Trigonal SnReS2Te2 from first principles

SnReS2Te2 was modelled from SnMoS2Te2 (P3m1; itself made from SnS2 by substitution) by replacing Mo by Re.

Method
The geometry is from rev-vdW-DF2 (VASP, 450 eV cutoff) under symmetry constraints.

Computing times, on virtual CPUs of a shared server
Method | k-points | One run
rev-vdW-DF2 (VASP) | 13×13×3 | 2.7 min on 4 CPUs
r2SCAN+rVV10 (VASP) | 13×13×3 | 9.2 min on 2 CPUs
One run is the wall time to compute the 6-atom cell from scratch, at fixed geometry with those k-points, plus any analysis of its bands, orbitals and charges, which differs between methods.

A machine-learned potential finds that this structure, once disturbed, distorts and gains at least 229 meV per atom. The density of states is a broadened average over interpolated bands, and can be 20% or more from the value at the Fermi level itself. The formation energy's elemental references include the S8 molecule.

Structure
The crystal is trigonal (P3m1). Its primitive cell in extended XYZ format, in Å:
6
Lattice="3.2396 0 0 -1.6198 2.8056 0 0 0 15.3293" pbc="T T T"
S 0 1.87 3.492
S 0 0 0.412
Re 1.62 0.935 1.951
Sn 0 1.87 9.562
Te 1.62 0.935 12.542
Te 0 0 6.533

Properties
Formation energy (eV/atom): rev-vdW-DF2 gives −0.076
Volume per atom (Å³): rev-vdW-DF2 gives 23.22
Density of states at E_F (states/eV per atom): rev-vdW-DF2 gives 0.75

It has no band gap in rev-vdW-DF2, and the states at the Fermi level are mainly Re d, S p and Te p.